Orthorhombic AgCuHgI4 from first principles

The starting structure is that of Ag2HgI4 (P-42m), with half of the Ag replaced by Cu in one ordered arrangement.

Method
VASP relaxed the cell in PBE, with PBE PAW potentials (Cu, Ag, I, Hg), a 500 eV cutoff, Gaussian smearing of 0.02 eV. That geometry also served for the hybrid PBE0 (PySCF). A copy was also relaxed with the machine-learned potential SevenNet-l3i5.

Computing times, on virtual CPUs of a shared server
Method | k-points | One run
PBE (VASP) | 4×4×4 | not given
r2SCAN+D4 (VASP) | 4×4×4 | not given
PBE0 (PySCF) | 2×2×2 | 85 min on 1 CPU
SevenNet-l3i5 | n/a | under 1 s on 1 CPU
One run is the wall time to compute the 7-atom cell from scratch, at fixed geometry with those k-points, plus any analysis of its bands, orbitals and charges, which differs between methods.

Spin-orbit coupling is left out of the properties listed below, though the crystal holds Hg and I. The formation energy's elemental references include the I2 molecule.

Properties
Property | PBE | PBE0 | SevenNet-l3i5
Band gap (eV) | 0.59 | 1.68 | n/a
Formation energy (eV/atom) | −0.371 | n/a | −0.366
Volume per atom (Å³) | 37.63 | n/a | 37.83
Bulk modulus (GPa) | 15 | n/a | 13
Harmonic-mean hole mass (m_e) | 0.54 | n/a | n/a
Shear modulus (GPa) | 7 | n/a | 6

In PBE the gap is nearly direct; the valence edge is mainly Cu d and I p; the conduction edge is mainly Hg s and I p. The tight-binding model GFN1-xTB disagrees on the harmonic-mean hole mass, giving 1.57 m_e.

Stability
At 0 K, PBE finds no imaginary vibration at the zone centre, though local-orbital PBE+D3 in the program CP2K finds it unstable, with imaginary vibration at the zone centre (down to 76i cm⁻¹).

Structure
data_AgCuHgI4
_symmetry_space_group_name_H-M 'P222'
_symmetry_Int_Tables_number 16
_cell_length_a 6.276
_cell_length_b 6.421
_cell_length_c 6.537
_cell_angle_alpha 90
_cell_angle_beta 90
_cell_angle_gamma 90
loop_
_atom_site_label
_atom_site_fract_x
_atom_site_fract_y
_atom_site_fract_z
Cu1 0.5 0.5 0
Ag1 0 0.5 0.5
I1 0.2764 0.2587 0.2454
Hg1 0 0 0